Relaxed structures: Ga2Al2Sb3As

In Ga2Al2Sb3As, every Ga atom was replaced by B or In. Each began in the structure of Ga2Al2Sb3As, and the atoms and the lattice relaxed within its symmetry.

In2Al2Sb3As (R3m), held on the lattice of Ga2Al2Sb3As, relaxed in PBE:
{"group": "R3m", "cell": {"a": 4.328, "c": 42.226}, "sites": [["Al", "3a", 0, 0, 0.747], ["Al", "3a", 0, 0, 0.9987], ["As", "3a", 0, 0, 0.9416], ["In", "3a", 0, 0, 0.2559], ["In", "3a", 0, 0, 0.4984], ["Sb", "3a", 0, 0, 0.1905], ["Sb", "3a", 0, 0, 0.433], ["Sb", "3a", 0, 0, 0.685]]}
